Relaxed structures: PbClBr

In PbClBr, one Pb atom in 8 was replaced by In, Sn or Bi. All runs used one cell of 24 atoms, in which the atoms and the lattice relaxed.

PbClBr (Pnma), relaxed in HSE06:
{"group": "Pnma", "cell": {"a": 7.898, "b": 4.619, "c": 9.501}, "sites": [["Br", "4c", 0.0213, 0.75, 0.3371], ["Cl", "4c", 0.1406, 0.75, 0.9284], ["Pb", "4c", 0.2459, 0.75, 0.585]]}

PbClBr (Pnma), relaxed in PBEsol:
{"group": "Pnma", "cell": {"a": 7.707, "b": 4.533, "c": 9.14}, "sites": [["Br", "4c", 0.0275, 0.75, 0.3324], ["Cl", "4c", 0.1413, 0.75, 0.9307], ["Pb", "4c", 0.2479, 0.25, 0.1052]]}

PbClBr (Pnma), relaxed in r2SCAN+rVV10:
{"group": "Pnma", "cell": {"a": 7.754, "b": 4.572, "c": 9.179}, "sites": [["Br", "4c", 0.0281, 0.75, 0.3318], ["Cl", "4c", 0.1415, 0.75, 0.9318], ["Pb", "4c", 0.247, 0.25, 0.1045]]}

In substituting for Pb in PbClBr (Pnma), 1 in 8, spin-polarized, relaxed in HSE06:
24
Lattice="-7.961 4.5665 0.045 7.961 4.5665 -0.045 0.0546 -4.5665 -9.6326" pbc="T T T"
Cl 1.142 -1.134 -8.923
Cl 1.142 3.417 -8.923
Pb -1.957 -1.14 -8.836
Pb -1.957 3.423 -8.836
Br -4.157 1.142 -7.988
Br 3.888 1.142 -8.039
Br -0.103 1.142 -6.511
Br -0.2 5.708 -6.363
Pb 2.044 -1.212 -5.634
Pb 2.044 3.495 -5.634
Cl 5.119 3.524 -5.46
Cl -2.842 3.326 -5.415
In -1.606 1.142 -4.259
Cl 2.947 1.142 -4.207
Cl -5.226 1.142 -4.013
Pb -1.976 5.708 -4.003
Br 0.156 -1.006 -3.31
Br 0.156 3.289 -3.31
Br 4.09 3.392 -1.527
Br -3.871 3.458 -1.482
Pb 2.022 1.142 -0.77
Cl -1.13 5.708 -0.752
Pb 2.093 5.708 -0.762
Cl -1.163 1.142 -0.634

In substituting for Pb in PbClBr (Pnma), 1 in 8, spin-polarized, relaxed in PBEsol:
24
Lattice="-7.7498 4.4974 0.0368 7.7498 4.4974 -0.0368 0.0457 -4.4974 -9.1521" pbc="T T T"
Cl 1.098 -1.13 -8.514
Cl 1.098 3.378 -8.514
Pb -1.879 -1.142 -8.203
Pb -1.879 3.391 -8.203
Br 3.704 1.124 -7.584
Br -4.112 1.124 -7.543
Br -0.133 1.124 -6.19
Br -0.234 5.622 -6.087
Pb 2.038 -1.206 -5.557
Pb 2.038 3.454 -5.557
Cl 5.013 3.46 -5.171
Cl -2.737 3.286 -5.134
Cl 2.826 1.124 -3.994
Cl -5.007 1.124 -3.844
In -1.602 1.124 -3.833
Pb -1.997 5.622 -3.578
Br 0.213 -1.052 -3.064
Br 0.213 3.301 -3.064
Br 4.024 3.307 -1.497
Br -3.726 3.439 -1.461
Pb 1.905 1.124 -0.981
Pb 1.973 5.622 -0.937
Cl -1.192 1.124 -0.663
Cl -1.095 5.622 -0.654

In substituting for Pb in PbClBr (Pnma), 1 in 8, spin-polarized, relaxed in r2SCAN:
24
Lattice="-7.8919 4.5695 0.0302 7.8919 4.5695 -0.0302 0.0377 -4.5695 -9.3667" pbc="T T T"
Cl 1.111 -1.138 -8.704
Cl 1.111 3.423 -8.704
Pb -1.925 -1.152 -8.484
Pb -1.925 3.437 -8.484
Br 3.787 1.142 -7.773
Br -4.192 1.142 -7.732
Br -0.145 1.142 -6.342
Br -0.234 5.712 -6.212
Pb 2.065 -1.224 -5.597
Pb 2.065 3.508 -5.597
Cl -2.811 3.333 -5.26
Cl 5.081 3.521 -5.291
Cl 2.896 1.142 -4.086
In -1.607 1.142 -4.04
Cl -5.162 1.142 -3.936
Pb -2.015 5.712 -3.765
Br 0.182 -1.016 -3.168
Br 0.182 3.301 -3.168
Br 4.084 3.374 -1.511
Br -3.808 3.48 -1.481
Pb 1.971 1.142 -0.894
Pb 2.04 5.712 -0.853
Cl -1.116 5.712 -0.703
Cl -1.18 1.142 -0.614

In substituting for Pb in PbClBr (Pnma), 1 in 8, spin-polarized, relaxed in r2SCAN+rVV10:
24
Lattice="-7.7932 4.531 0.0255 7.7932 4.531 -0.0255 0.0322 -4.531 -9.2059" pbc="T T T"
Cl 1.098 -1.135 -8.569
Cl 1.098 3.4 -8.569
Pb -1.889 -1.151 -8.262
Pb -1.889 3.416 -8.262
Br -4.151 1.133 -7.592
Br 3.71 1.133 -7.617
Br -0.161 1.133 -6.223
Br -0.251 5.664 -6.124
Pb 2.05 -1.217 -5.58
Pb 2.05 3.483 -5.58
Cl -2.765 3.306 -5.161
Cl 5.028 3.49 -5.186
Cl 2.837 1.133 -4.021
Cl -5.064 1.133 -3.886
In -1.63 1.133 -3.892
Pb -2.02 5.664 -3.598
Br 0.195 -1.037 -3.079
Br 0.195 3.302 -3.079
Br 4.058 3.336 -1.509
Br -3.736 3.46 -1.484
Pb 1.91 1.133 -0.984
Pb 1.989 5.664 -0.927
Cl -1.095 5.664 -0.658
Cl -1.183 1.133 -0.628

Sn substituting for Pb in PbClBr (Pnma), 1 in 8, relaxed in HSE06:
24
Lattice="-7.9214 4.5966 -0.0093 7.9214 4.5966 0.0093 -0.0111 -4.5966 -9.5742" pbc="T T T"
Cl 1.08 -1.125 -8.869
Cl 1.08 3.423 -8.869
Pb -2.036 -1.168 -8.793
Pb -2.036 3.466 -8.793
Br -4.178 1.149 -8.002
Br 3.783 1.149 -7.998
Br -0.194 1.149 -6.33
Br -0.178 5.746 -6.334
Pb 1.959 -1.167 -5.579
Pb 1.959 3.465 -5.579
Cl -2.83 3.387 -5.474
Cl 5.091 3.508 -5.464
Sn -1.967 1.149 -4.156
Cl -5.057 1.149 -4.109
Cl 2.853 1.149 -4.124
Pb -1.859 5.746 -3.926
Br 0.171 -1.184 -3.241
Br 0.171 3.483 -3.241
Br 4.095 3.428 -1.532
Br -3.826 3.467 -1.542
Pb 2.02 1.149 -0.773
Pb 2.011 5.746 -0.797
Cl -1.117 1.149 -0.653
Cl -1.131 5.746 -0.714

Sn substituting for Pb in PbClBr (Pnma), 1 in 8, relaxed in PBEsol:
24
Lattice="-7.7089 4.5199 -0.0062 7.7089 4.5199 0.0062 -0.0076 -4.5199 -9.151" pbc="T T T"
Cl 1.068 -1.118 -8.502
Cl 1.068 3.378 -8.502
Pb -1.927 -1.148 -8.217
Pb -1.927 3.407 -8.217
Br -4.104 1.13 -7.601
Br 3.635 1.13 -7.597
Br -0.22 1.13 -6.101
Br -0.223 5.65 -6.09
Pb 1.952 -1.166 -5.529
Pb 1.952 3.426 -5.529
Cl -2.751 3.356 -5.198
Cl 4.957 3.423 -5.192
Cl 2.774 1.13 -3.954
Cl -4.932 1.13 -3.925
Sn -1.873 1.13 -3.757
Pb -1.954 5.65 -3.58
Br 0.202 -1.112 -3.048
Br 0.202 3.372 -3.048
Br -3.665 3.421 -1.524
Br 4.044 3.359 -1.517
Pb 1.904 1.13 -0.959
Pb 1.928 5.65 -0.952
Cl -1.112 1.13 -0.633
Cl -1.086 5.65 -0.642

Sn substituting for Pb in PbClBr (Pnma), 1 in 8, relaxed in r2SCAN:
24
Lattice="-7.852 4.5992 -0.0092 7.852 4.5992 0.0092 -0.0111 -4.5992 -9.3486" pbc="T T T"
Cl 1.075 -1.127 -8.68
Cl 1.075 3.427 -8.68
Pb -1.984 -1.177 -8.486
Pb -1.984 3.476 -8.486
Br -4.181 1.15 -7.773
Br 3.718 1.15 -7.775
Br -0.221 1.15 -6.224
Br -0.216 5.749 -6.209
Pb 1.974 -1.188 -5.553
Pb 1.974 3.488 -5.553
Cl -2.807 3.4 -5.317
Cl 5.045 3.499 -5.308
Cl -5.024 1.15 -4.016
Sn -1.919 1.15 -3.979
Cl 2.829 1.15 -4.044
Pb -1.931 5.749 -3.726
Br 0.196 -1.161 -3.13
Br 0.196 3.461 -3.13
Br 4.095 3.415 -1.529
Br -3.757 3.484 -1.538
Pb 1.971 1.15 -0.873
Pb 1.969 5.749 -0.885
Cl -1.113 5.749 -0.668
Cl -1.116 1.15 -0.623

Sn substituting for Pb in PbClBr (Pnma), 1 in 8, relaxed in r2SCAN+rVV10:
24
Lattice="-7.7577 4.5616 -0.0078 7.7577 4.5616 0.0078 -0.0094 -4.5616 -9.1993" pbc="T T T"
Cl 1.072 -1.121 -8.554
Cl 1.072 3.402 -8.554
Pb -1.94 -1.169 -8.277
Pb -1.94 3.45 -8.277
Br -4.14 1.14 -7.632
Br 3.655 1.14 -7.631
Br -0.23 1.14 -6.136
Br -0.228 5.702 -6.124
Pb 1.964 -1.177 -5.545
Pb 1.964 3.458 -5.545
Cl -2.765 3.383 -5.218
Cl 4.993 3.459 -5.21
Cl -4.952 1.14 -3.961
Cl 2.788 1.14 -3.986
Sn -1.92 1.14 -3.838
Pb -1.954 5.702 -3.583
Br 0.218 -1.151 -3.052
Br 0.218 3.432 -3.052
Br 4.071 3.383 -1.527
Br -3.687 3.459 -1.535
Pb 1.924 5.702 -0.959
Pb 1.914 1.14 -0.946
Cl -1.113 1.14 -0.616
Cl -1.099 5.702 -0.634

Bi substituting for Pb in PbClBr (Pnma), 1 in 8, spin-polarized, relaxed in HSE06:
24
Lattice="-8.0264 4.5342 0.1788 8.0264 4.5342 -0.1788 0.2102 -4.5342 -10.1384" pbc="T T T"
Pb -1.591 -1.094 -9.427
Pb -1.591 3.361 -9.427
Cl 1.579 -1.168 -9.333
Cl 1.579 3.435 -9.333
Br 4.423 1.134 -8.675
Br -3.627 1.134 -8.508
Br 0.106 1.134 -7.029
Br -0.278 5.668 -6.605
Pb 1.822 -1.127 -5.831
Pb 1.822 3.394 -5.831
Cl 4.932 3.415 -5.806
Cl -3.094 3.387 -5.628
Bi -1.995 1.134 -4.334
Cl 2.827 1.134 -4.32
Pb -2.189 5.668 -4.233
Cl 2.615 5.668 -4.243
Br -0.096 -0.892 -3.574
Br -0.096 3.159 -3.574
Br 4.286 3.383 -1.694
Br -3.74 3.419 -1.515
Cl -0.871 5.668 -0.869
Cl -0.884 1.134 -0.664
Pb 2.268 1.134 -0.706
Pb 2.342 5.668 -0.68

Bi substituting for Pb in PbClBr (Pnma), 1 in 8, spin-polarized, relaxed in PBEsol (doubtful: it relaxed to a cell whose proportions differ from the given one's by over 8%):
24
Lattice="-7.7527 4.4886 0.0616 7.7527 4.4886 -0.0616 0.0742 -4.4886 -9.1836" pbc="T T T"
Cl 1.187 -1.154 -8.575
Cl 1.187 3.399 -8.575
Pb -1.804 -1.101 -8.175
Pb -1.804 3.345 -8.175
Br -4.001 1.122 -7.613
Br 3.79 1.122 -7.629
Br -0.089 1.122 -6.338
Br -0.292 5.611 -6.16
Pb 1.969 -1.135 -5.608
Pb 1.969 3.379 -5.608
Cl 5.017 3.53 -5.171
Cl -2.736 3.203 -5.109
Cl 2.805 1.122 -4.026
Cl -5.117 1.122 -3.912
Pb -1.948 5.611 -3.558
Bi -1.827 1.122 -3.532
Br 0.183 -1.128 -3.06
Br 0.183 3.372 -3.06
Br 4.084 3.332 -1.544
Br -3.669 3.401 -1.482
Pb 2.002 1.122 -0.999
Pb 1.967 5.611 -0.968
Cl -1.087 1.122 -0.665
Cl -1.075 5.611 -0.664

Bi substituting for Pb in PbClBr (Pnma), 1 in 8, spin-polarized, relaxed in r2SCAN:
24
Lattice="-7.886 4.5702 0.0677 7.886 4.5702 -0.0677 0.08 -4.5702 -9.5155" pbc="T T T"
Cl 1.26 -1.182 -8.863
Cl 1.26 3.467 -8.863
Pb -1.807 -1.104 -8.62
Pb -1.807 3.389 -8.62
Br -4.007 1.143 -7.902
Br 3.931 1.143 -7.932
Br 0.042 1.143 -6.653
Br -0.269 5.713 -6.29
Pb 1.935 -1.161 -5.692
Pb 1.935 3.446 -5.692
Cl 5.008 3.498 -5.385
Cl -2.878 3.358 -5.317
Cl 2.853 1.143 -4.147
Cl -5.247 1.143 -3.965
Bi -1.866 1.143 -3.902
Pb -2.09 5.713 -3.805
Br 0.085 -0.946 -3.239
Br 0.085 3.231 -3.239
Br 4.164 3.374 -1.57
Br -3.722 3.481 -1.502
Pb 2.05 1.143 -0.891
Cl -1.01 5.713 -0.763
Pb 2.133 5.713 -0.794
Cl -1.08 1.143 -0.541

Bi substituting for Pb in PbClBr (Pnma), 1 in 8, spin-polarized, relaxed in r2SCAN+rVV10 (doubtful: it relaxed to a cell whose proportions differ from the given one's by over 8%):
24
Lattice="-7.8134 4.5231 0.0712 7.8134 4.5231 -0.0712 0.0889 -4.5231 -9.2308" pbc="T T T"
Cl 1.203 -1.167 -8.633
Cl 1.203 3.429 -8.633
Pb -1.803 -1.105 -8.224
Pb -1.803 3.367 -8.224
Br 3.822 1.131 -7.662
Br -4.031 1.131 -7.643
Br -0.068 1.131 -6.387
Br -0.29 5.654 -6.197
Pb 2.004 -1.141 -5.635
Pb 2.004 3.402 -5.635
Cl 5.075 3.569 -5.188
Cl -2.738 3.215 -5.117
Cl 2.844 1.131 -4.062
Cl -5.156 1.131 -3.944
Pb -1.938 5.654 -3.586
Bi -1.849 1.131 -3.542
Br 0.211 -1.158 -3.062
Br 0.211 3.42 -3.062
Br 4.103 3.352 -1.551
Br -3.71 3.433 -1.48
Pb 2.002 1.131 -1.003
Pb 1.976 5.654 -0.979
Cl -1.11 1.131 -0.664
Cl -1.096 5.654 -0.657
